Relaxed structures: CoAl

In CoAl, every Al atom was replaced by Si or Ge. Each began in the structure of CoAl, and the atoms and the lattice relaxed within its symmetry.

CoSi (Pm-3m), held on the lattice of CoAl, spin-polarized, relaxed in PBEsol (VASP):
{"group": "Pm-3m", "cell": {"a": 2.823}, "sites": [["Co", "1b", 0.5, 0.5, 0.5], ["Si", "1a", 0, 0, 0]]}
